Computed properties of MoSi3C4 (Fmm2)

This crystal was built from MoSi3C4 (Pmm2; itself made from SiC by substitution) by rearranging the Si and Mo atoms into a pattern of space group Amm2.

VASP relaxed the cell in r2SCAN, with PBE PAW potentials (C, Si, Mo_sv), a 520 eV cutoff, Gaussian smearing of 0.1 eV. A copy was also relaxed with PBEsol (VASP).

Computing times, on virtual CPUs of a shared Intel Xeon server
Method | k-points | One run
r2SCAN (VASP) | 6×6×5 | not given
r2SCAN (GPAW) | 6×6×5 | 5 min on 8 CPUs
PBEsol (VASP) | 6×6×5 | not given
RPA@PBEsol (VASP) | n/a | not given
One run is the wall time to compute the 16-atom cell from scratch, at fixed geometry with those k-points, plus any analysis of its bands, orbitals and charges, which differs between methods. The RPA's time for a cell covers about twenty starts of its program, on the primitive cell and several k-meshes, which count as one run.

To within 0.02 Å, the relaxed crystal has the higher symmetry I-42m. In a test of crystals so near a higher symmetry, about one in twenty had stopped over 1 meV per atom short of its minimum. The formation energy's elemental references include diamond-cubic C. The density of states is a broadened average over interpolated bands, and can be 20% or more from the value at the Fermi level itself.

The crystal is orthorhombic (Fmm2). Its 16-atom cell in extended XYZ format, in Å:
16
Lattice="-3.1651 0 -4.4689 3.1651 0 -4.4689 0 -6.3292 0" pbc="T T T"
C -3.083 0 -4.422
C -0.082 0 -4.422
C -1.583 -4.665 -2.281
C 1.583 -4.829 -2.281
C 3.083 -3.165 -4.422
C 0.082 -3.165 -4.422
C -1.583 -1.664 -2.281
C 1.583 -1.5 -2.281
Si 0 -4.747 -7.821
Si 0 -4.747 -3.352
Si 1.583 -3.165 -5.586
Si 0 -1.582 -7.821
Si 0 -1.582 -3.352
Si -1.583 0 -5.586
Mo -1.583 -3.165 -5.586
Mo 1.583 0 -5.586

Formation energy (eV/atom): r2SCAN gives 0.140, PBEsol gives 0.207
Volume per atom (Å³): r2SCAN gives 11.19, PBEsol gives 11.12
Density of states within 0.4 eV of E_F (states/eV per atom): r2SCAN gives 0.50, PBEsol gives 0.51

It has no band gap in r2SCAN, and the states at the Fermi level are mainly Mo d. The tight-binding model GFN1-xTB disagrees on the density of states within 0.4 eV of E_F, giving 0.69 states/eV per atom.

At 0 K, the machine-learned potential MACE-MPA-0 finds no imaginary vibration in a supercell of 64 atoms. In r2SCAN another ordering, of space group Pmm2, lies 91 meV/atom lower. The RPA's numerical error is about 5 meV per atom in a crystal with a clear gap and 15 in one without (40 in a magnetic metal), or at times three times that, so it doesn't resolve smaller differences. In RPA@PBEsol (VASP), at the r2SCAN geometry and so with some strain energy, this crystal's formation energy from the elements is 0.218 eV/atom, and another ordering, of space group Pmm2, lies 91 meV/atom lower.